Relaxed structures: GaAl2P2Sb

One point defect at a time was put into GaAl2P2Sb: Ga vacancy; Sb-on-Ga antisite. The perfect cell has 24 atoms. Its lattice was held, and the atoms relaxed.

A neutral Ga vacancy in GaAl2P2Sb (P3m1), 24-atom cell, relaxed in PBEsol (VASP):
{"group": "P3m1", "cell": {"a": 8.032, "c": 9.919}, "sites": [["Al", "1b", "1/3", "2/3", 0.3031], ["Al", "1c", "2/3", "1/3", 0.6941], ["Al", "3d", 0.1636, 0.3272, 0.7017], ["Al", "3d", 0.3309, 0.1654, 0.2913], ["Ga", "3d", 0.5063, 0.0125, 0.007], ["P", "1a", 0, 0, 0.7754], ["P", "1b", "1/3", "2/3", 0.0676], ["P", "3d", 0, 0.5, 0.763], ["P", "3d", 0.3156, 0.1578, 0.0581], ["Sb", "1c", "2/3", "1/3", 0.4201], ["Sb", "3d", 0.1647, 0.3294, 0.4258]]}

A neutral Sb-on-Ga antisite in GaAl2P2Sb (P3m1), 24-atom cell, relaxed in PBEsol (VASP):
{"group": "P3m1", "cell": {"a": 8.032, "c": 9.919}, "sites": [["Al", "1b", "1/3", "2/3", 0.309], ["Al", "1c", "2/3", "1/3", 0.6974], ["Al", "3d", 0.1675, 0.335, 0.6846], ["Al", "3d", 0.3432, 0.1716, 0.311], ["Ga", "3d", 0.0061, 0.503, 0.9942], ["P", "1a", 0, 0, 0.7552], ["P", "1b", "1/3", "2/3", 0.0709], ["P", "3d", 0.0025, 0.5012, 0.7574], ["P", "3d", 0.372, 0.186, 0.0746], ["Sb", "1a", 0, 0, 0.0188], ["Sb", "1c", "2/3", "1/3", 0.434], ["Sb", "3d", 0.1655, 0.3311, 0.4164]]}
